Relaxed structures from a DFT study of C (Fd-3m)

They can include metastable forms, forms that only their symmetry keeps from distorting, and reference structures, such as a clean host or a free molecule. Many lattices were held, and may come from another functional.

The perfect crystal (C), relaxed in PBEsol with the lattice free:
{"group": "Fd-3m", "origin": 2, "cell": {"a": 3.555}, "sites": [["C", "8a", 0.125, 0.125, 0.125]]}
